Relaxed structures: ZrO2

Superlattices of ZrO2 and HfO2 were built with (001) interfaces. Each has n planes of Zr and then n of Hf, and n was varied. Each stands free: its atoms and lattice relaxed, so the two kinds of layer share one in-plane lattice. The two pure crystals are given unstrained, in the same structure.

HfZrO4 (I-4m2), 1 + 1 superlattice, relaxed in PBE (VASP) (doubtful):
{"group": "I-4m2", "cell": {"a": 4.018, "c": 10.677}, "sites": [["Hf", "2a", 0, 0, 0], ["O", "4e", 0, 0, 0.1997], ["O", "4f", 0, 0.5, 0.5467], ["Zr", "2d", 0, 0.5, 0.75]]}

HfZrO4 (Pmma), 2 + 2 superlattice, relaxed in PBE (VASP):
{"group": "Pmma", "cell": {"a": 4.018, "b": 4.018, "c": 10.679}, "sites": [["Hf", "2e", 0.25, 0, 0.3768], ["O", "2e", 0.25, 0, 0.177], ["O", "2e", 0.25, 0, 0.5765], ["O", "2f", 0.25, 0.5, 0.3299], ["O", "2f", 0.25, 0.5, 0.9235], ["Zr", "2f", 0.25, 0.5, 0.1268]]}
